Relaxed structures: YZrSb

In YZrSb, one Sb atom in 10 was replaced by Ga, Pb or Bi. All runs used one cell of 30 atoms, in which the atoms and the lattice relaxed.

YZrSb (I4/mmm), relaxed in r2SCAN+D3(BJ)-ATM:
{"group": "I4/mmm", "cell": {"a": 4.256, "c": 16.593}, "sites": [["Sb", "4e", 0, 0, 0.367], ["Y", "4e", 0, 0, 0.1768], ["Zr", "4c", 0, 0.5, 0]]}

Ga substituting for Sb in YZrSb (I4/mmm), 1 in 10, relaxed in r2SCAN:
{"group": "I4", "cell": {"a": 9.546, "c": 16.608}, "sites": [["Ga", "2a", 0, 0, 0.2282], ["Sb", "2a", 0, 0, 0.9674], ["Sb", "8c", 0.0964, 0.6989, 0.7335], ["Sb", "8c", 0.0996, 0.6998, 0.4672], ["Y", "2a", 0, 0, 0.4198], ["Y", "2a", 0, 0, 0.7761], ["Y", "8c", 0.0982, 0.7108, 0.275], ["Y", "8c", 0.0999, 0.6999, 0.9238], ["Zr", "4b", 0, 0.5, 0.1002], ["Zr", "8c", 0.0972, 0.1979, 0.1024], ["Zr", "8c", 0.1019, 0.1992, 0.6002]]}

Ga substituting for Sb in YZrSb (I4/mmm), 1 in 10, relaxed in PBEsol:
{"group": "I4", "cell": {"a": 9.404, "c": 16.429}, "sites": [["Ga", "2a", 0, 0, 0.2283], ["Sb", "2a", 0, 0, 0.9676], ["Sb", "8c", 0.0968, 0.6989, 0.7337], ["Sb", "8c", 0.0997, 0.7001, 0.467], ["Y", "2a", 0, 0, 0.4192], ["Y", "2a", 0, 0, 0.777], ["Y", "8c", 0.0984, 0.7096, 0.2757], ["Y", "8c", 0.0996, 0.6997, 0.9233], ["Zr", "4b", 0, 0.5, 0.1001], ["Zr", "8c", 0.0977, 0.1985, 0.1021], ["Zr", "8c", 0.1013, 0.1994, 0.6002]]}

Pb substituting for Sb in YZrSb (I4/mmm), 1 in 10, relaxed in r2SCAN:
{"group": "I4", "cell": {"a": 9.578, "c": 16.677}, "sites": [["Pb", "2a", 0, 0, 0.0355], ["Sb", "2a", 0, 0, 0.7677], ["Sb", "8c", 0.1, 0.6998, 0.267], ["Sb", "8c", 0.1009, 0.7006, 0.5325], ["Y", "2a", 0, 0, 0.2252], ["Y", "2a", 0, 0, 0.5764], ["Y", "8c", 0.0997, 0.7003, 0.7236], ["Y", "8c", 0.1004, 0.6974, 0.0764], ["Zr", "4b", 0, 0.5, 0.3998], ["Zr", "8c", 0.0994, 0.2004, 0.3998], ["Zr", "8c", 0.1004, 0.2002, 0.8996]]}

Pb substituting for Sb in YZrSb (I4/mmm), 1 in 10, relaxed in PBEsol:
{"group": "I4", "cell": {"a": 9.436, "c": 16.494}, "sites": [["Pb", "2a", 0, 0, 0.2356], ["Sb", "2a", 0, 0, 0.9672], ["Sb", "8c", 0.1, 0.6997, 0.4669], ["Sb", "8c", 0.1013, 0.7006, 0.7327], ["Y", "2a", 0, 0, 0.4249], ["Y", "2a", 0, 0, 0.7769], ["Y", "8c", 0.0999, 0.7003, 0.9229], ["Y", "8c", 0.1004, 0.697, 0.2771], ["Zr", "4b", 0, 0.5, 0.0999], ["Zr", "8c", 0.0995, 0.2004, 0.5999], ["Zr", "8c", 0.1003, 0.2002, 0.0994]]}

Bi substituting for Sb in YZrSb (I4/mmm), 1 in 10, relaxed in r2SCAN:
{"group": "I4", "cell": {"a": 9.575, "c": 16.685}, "sites": [["Bi", "2a", 0, 0, 0.2353], ["Sb", "2a", 0, 0, 0.9675], ["Sb", "8c", 0.1001, 0.6999, 0.4671], ["Sb", "8c", 0.1017, 0.7006, 0.7325], ["Y", "2a", 0, 0, 0.4262], ["Y", "2a", 0, 0, 0.7767], ["Y", "8c", 0.0999, 0.7002, 0.9233], ["Y", "8c", 0.1007, 0.6955, 0.2769], ["Zr", "4b", 0, 0.5, 0.0998], ["Zr", "8c", 0.0991, 0.2005, 0.5999], ["Zr", "8c", 0.1008, 0.2009, 0.099]]}

Bi substituting for Sb in YZrSb (I4/mmm), 1 in 10, relaxed in PBEsol:
{"group": "I4", "cell": {"a": 9.435, "c": 16.494}, "sites": [["Bi", "2a", 0, 0, 0.2355], ["Sb", "2a", 0, 0, 0.967], ["Sb", "8c", 0.1, 0.6998, 0.4669], ["Sb", "8c", 0.1018, 0.7006, 0.7327], ["Y", "2a", 0, 0, 0.4258], ["Y", "2a", 0, 0, 0.7771], ["Y", "8c", 0.1, 0.7002, 0.9228], ["Y", "8c", 0.1007, 0.6955, 0.2775], ["Zr", "4b", 0, 0.5, 0.0999], ["Zr", "8c", 0.0992, 0.2005, 0.5999], ["Zr", "8c", 0.1007, 0.2008, 0.099]]}

Bi substituting for Sb in YZrSb (I4/mmm), 1 in 10, relaxed in r2SCAN+D3(BJ)-ATM:
{"group": "I4", "cell": {"a": 9.531, "c": 16.623}, "sites": [["Bi", "2a", 0, 0, 0.2354], ["Sb", "2a", 0, 0, 0.9672], ["Sb", "8c", 0.1001, 0.6999, 0.4669], ["Sb", "8c", 0.1017, 0.7006, 0.7327], ["Y", "2a", 0, 0, 0.4259], ["Y", "2a", 0, 0, 0.7769], ["Y", "8c", 0.0999, 0.7002, 0.9231], ["Y", "8c", 0.1007, 0.6956, 0.2772], ["Zr", "4b", 0, 0.5, 0.0998], ["Zr", "8c", 0.0991, 0.2005, 0.5999], ["Zr", "8c", 0.1008, 0.2008, 0.099]]}
